Relaxed structures: Hf5TiN6

In Hf5TiN6, every Ti atom was replaced by Cr, Zr or W. Each began in the structure of Hf5TiN6, and the atoms and the lattice relaxed within its symmetry.

Hf5CrN6 (P4/mmm), held on the lattice of Hf5TiN6, spin-polarized, relaxed in PBEsol (VASP):
{"group": "P4/mmm", "cell": {"a": 3.147, "c": 13.395}, "sites": [["Cr", "1a", 0, 0, 0], ["Hf", "1d", 0.5, 0.5, 0.5], ["Hf", "2g", 0, 0, 0.3322], ["Hf", "2h", 0.5, 0.5, 0.1553], ["N", "1b", 0, 0, 0.5], ["N", "1c", 0.5, 0.5, 0], ["N", "2g", 0, 0, 0.161], ["N", "2h", 0.5, 0.5, 0.3289]]}
